Relaxed structures: Cs6InAs3

Films of Cs6InAs3 with (010) faces were cut to different thicknesses. Each has the bulk's composition, and bare surfaces. The in-plane lattice was held at the bulk's, and all atoms relaxed.

Cs6InAs3 (P21/m), relaxed in PBE:
{"group": "P2_1/m", "cell": {"a": 10.833, "b": 6.463, "c": 12.47, "beta": 101.6}, "sites": [["As", "2e", 0.1861, 0.25, 0.8777], ["As", "2e", 0.2131, 0.25, 0.5112], ["As", "2e", 0.4252, 0.75, 0.2241], ["Cs", "2e", 0.0734, 0.75, 0.3663], ["Cs", "2e", 0.1232, 0.75, 0.6805], ["Cs", "2e", 0.1369, 0.75, 0.0203], ["Cs", "2e", 0.2611, 0.25, 0.2307], ["Cs", "2e", 0.4292, 0.75, 0.527], ["Cs", "2e", 0.4689, 0.75, 0.9266], ["In", "2e", 0.3272, 0.25, 0.7222]]}

The (010) surface of Cs6InAs3 (P21/m), 6.5 Å film, relaxed in PBE:
20
Lattice="12.4705 -0.0003 0 -2.1788 10.6115 0 0 0 16.2315" pbc="T T F"
Cs 5.924 10.598 5.703
Cs 5.313 5.69 6.104
Cs 10.076 9.169 6.078
Cs -0.594 4.83 6.231
Cs 2.326 9.652 6.345
As 8.706 6.017 6.8
Cs 2.492 2.357 6.981
In 8.369 3.463 7.167
As 5.942 2.37 7.379
As 10.46 1.738 7.472
As -0.169 8.873 8.759
As 4.35 8.241 8.852
In 1.922 7.148 9.064
Cs 7.8 8.254 9.25
As 1.586 4.594 9.431
Cs 7.966 0.959 9.887
Cs 10.886 5.781 10
Cs 4.978 4.922 10.128
Cs 0.216 1.443 10.153
Cs 4.367 0.013 10.529

The (010) surface of Cs6InAs3 (P21/m), 9.7 Å film, relaxed in PBE:
30
Lattice="12.4705 -0.0003 0 -2.1788 10.6115 0 0 0 19.463" pbc="T T F"
Cs 8.18 0.131 4.887
Cs -0.94 4.989 5.559
Cs 5.361 5.658 5.65
As 5.885 2.272 6.591
Cs 2.291 2.766 6.62
Cs 10.121 9.172 6.608
As 10.501 1.88 6.684
In 8.294 3.415 6.662
As 8.515 6.046 6.725
Cs 2.492 9.29 6.854
Cs 8.132 0.977 9.732
Cs 4.339 1.169 9.732
Cs -0.164 1.43 9.732
As 1.815 4.399 9.732
Cs 5.507 4.873 9.732
Cs 10.751 5.253 9.732
In 1.888 7.018 9.732
Cs 7.748 7.958 9.732
As 4.22 8.308 9.732
As -0.181 8.83 9.732
Cs 2.492 9.29 12.609
As 8.515 6.046 12.738
As 10.501 1.88 12.779
Cs 2.291 2.766 12.843
In 8.294 3.415 12.801
As 5.885 2.272 12.872
Cs 10.121 9.172 12.855
Cs 5.361 5.658 13.813
Cs -0.94 4.989 13.904
Cs 8.18 0.131 14.576

The (010) surface of Cs6InAs3 (P21/m), 12.9 Å film, relaxed in PBE:
40
Lattice="12.4705 -0.0003 0 -2.1788 10.6115 0 0 0 22.6945" pbc="T T F"
Cs 11.185 4.723 4.211
Cs 5.564 6.118 5.371
Cs 8.23 0.118 5.758
As 8.878 6.487 6.068
Cs 10.408 9.66 6.339
In 8.444 3.912 6.552
Cs 2.189 10.113 6.631
As 10.719 2.4 6.826
As 6.028 2.816 6.75
Cs 2.227 3.819 7.187
As 4.462 8.664 8.866
Cs 11.084 5.658 9.179
Cs 8.016 8.032 9.269
Cs 5.505 5.213 9.501
As -0.036 9.234 9.479
Cs 8.44 1.701 9.613
In 2.127 7.543 9.566
Cs 4.68 1.173 10.149
Cs 0.017 1.758 10.064
As 1.981 5.046 10.554
As 8.311 5.565 12.14
Cs 5.611 9.438 12.545
Cs 10.274 8.853 12.63
In 8.165 3.068 13.129
Cs 1.851 8.91 13.081
As 10.328 1.377 13.215
Cs 4.787 5.398 13.194
Cs 2.275 2.579 13.426
Cs -0.792 4.953 13.515
As 5.83 1.947 13.829
Cs 8.065 6.792 15.507
As 4.264 7.795 15.944
As -0.427 8.211 15.869
Cs 8.102 0.498 16.063
In 1.848 6.699 16.142
Cs -0.116 0.951 16.355
As 1.414 4.124 16.626
Cs 2.062 10.493 16.937
Cs 4.728 4.493 17.324
Cs -0.894 5.888 18.484
